Relaxed structures: Ge3N4

One point defect at a time was put into Ge3N4: N vacancy (site 3 of 4); Ge vacancy (site 2 of 2). The perfect cell has 28 atoms. Its lattice was held, and the atoms relaxed.

A neutral N vacancy (site 3 of 4) in Ge3N4 (P31c), 28-atom cell, spin-polarized, relaxed in PBEsol:
27
Lattice="0 0 5.9515 8.2301 0 0 -4.115 7.1275 0" pbc="T T T"
N 4.145 7.066 0.075
N 0.002 4.753 0.802
Ge -1.684 4.086 1.117
Ge 1.406 3.624 1.191
Ge 0.267 6.545 1.162
N 2.657 0.036 1.426
N -1.307 2.292 1.408
N 2.799 4.828 1.421
N -2.469 4.752 2.67
N 1.19 2.763 2.837
N 1.125 6.798 2.78
Ge 2.743 5.922 2.923
Ge -2.42 6.595 2.899
N 8.181 0.08 3
Ge -0.478 1.913 3.046
N 4.159 2.341 3.759
Ge 5.622 3.469 4.005
Ge 4.366 0.547 4.141
Ge 2.469 3.038 4.148
N 2.616 0.014 4.388
N 2.834 4.83 4.392
N 5.26 0.276 5.734
N 5.403 4.336 5.659
N 1.74 2.441 5.755
Ge 1.738 0.599 5.905
Ge 6.891 1.19 5.865
Ge 3.809 5.265 5.895

A neutral Ge vacancy (site 2 of 2) in Ge3N4 (P31c), 28-atom cell, spin-polarized, relaxed in PBEsol:
27
Lattice="0 0 5.9515 8.2301 0 0 -4.115 7.1275 0" pbc="T T T"
N -0.021 0.056 0.091
N -0.028 4.7 0.81
Ge 1.453 3.647 1.137
Ge -1.715 4.006 1.148
Ge 0.221 6.509 1.15
N 2.613 0.014 1.403
N 2.794 4.88 1.402
N 6.721 2.213 1.538
N 1.291 2.732 2.744
N -2.402 4.707 2.745
N 1.061 6.772 2.777
Ge -0.332 1.842 2.89
Ge 2.692 5.946 2.905
Ge -2.395 6.534 2.896
N 8.209 0.021 2.992
N 4.186 2.347 3.804
Ge 2.493 3.045 4.126
Ge 5.574 3.514 4.138
Ge 4.364 0.547 4.15
N 2.59 0.059 4.353
N -1.14 2.489 4.419
N 2.85 4.848 4.362
N 5.282 0.05 5.672
N 1.839 2.463 5.745
N 5.328 4.383 5.744
Ge 1.71 0.629 5.873
Ge 3.768 5.379 5.883
